MoFe3B3 (Cmcm)

The starting structure is that of Mo3CoB3 (Cmcm), with Co replaced by Fe, and the Mo on one of its sites replaced by Fe.

VASP relaxed the atoms and the lattice in PBE, with PBE PAW potentials (B, Fe_pv, Mo_pv), a 520 eV cutoff, Gaussian smearing of 0.1 eV and 9×9×3 k-points along the computed cell's own vectors. The spins are collinear and spin–orbit coupling is left out, so no moment has an orbital part. An atom's moment is the part within a sphere round it, so the atoms' moments needn't add up to the cell's. In a test, such moments on V to Ni lay typically 0.2 to 0.4 μB from measured ordered moments. In a test, a search of spin orders like the one below ended with antiparallel spins for three in four known antiferromagnets, and with parallel ones for seven in eight ferromagnets.

Computing times, on virtual CPUs of a shared server
Method | k-points | Work | Runs | Total CPU time
PBE (VASP) | 9×9×3 | 1 cell of 14 atoms, relaxed | 6 | 4.7 h
A total includes any relaxation, mostly from another method's geometry, and further runs for band edges, spin states, other properties or references, whose cells and meshes can differ.

The PBE formation energy is against the pure elements, each relaxed by the same method, and has no fitted corrections. In a test on known compounds, such values lay typically 0.05 eV per atom from measured enthalpies, and over 0.18 in one case of ten. It doesn't show whether the crystal is stable against other compounds.

The crystal is orthorhombic (Cmcm). Its 14-atom cell in fractional coordinates:
a, b, c = 4.39, 4.39, 10.466 Å; α, β, γ = 90°, 90°, 140.1°
B 0.1125 0.8875 0.3979
B 0.8875 0.1125 0.6021
B 0.1125 0.8875 0.1021
B 0.8875 0.1125 0.8979
B 0.2284 0.7716 0.25
B 0.7716 0.2284 0.75
Fe 0.5 0.5 0.5
Fe 0.5 0.5 0
Fe 0.7952 0.2048 0.3916
Fe 0.2048 0.7952 0.6084
Fe 0.7952 0.2048 0.1084
Fe 0.2048 0.7952 0.8916
Mo 0.5117 0.4883 0.25
Mo 0.4883 0.5117 0.75

Spin moments in μB, in the same order of atoms:
PBE: −0.05 −0.05 −0.05 −0.05 −0.03 −0.03 1.47 1.47 1.80 1.80 1.80 1.80 0.05 0.05

Property | Method and value
Net spin moment of the 14-atom cell | PBE gives 9.93 μB
Formation energy | PBE gives −0.299 eV/atom
Volume | PBE gives 9.24 Å³ per atom

In PBE the state given has parallel spins, and no gap or one of under 0.1 eV. Its spins started with sizes of 3 μB on Fe. The crystal was first relaxed from a start with parallel spins, and two other patterns of signs were then tried at that geometry. The first state is the one given. The nearest other had antiparallel spins that cancel, and lay 3 meV per atom of Fe above it. So small a difference leaves the true order open. The relaxation kept the symmetry of the atoms and their starting spins. Any distortions of under 0.02 Å were then averaged out.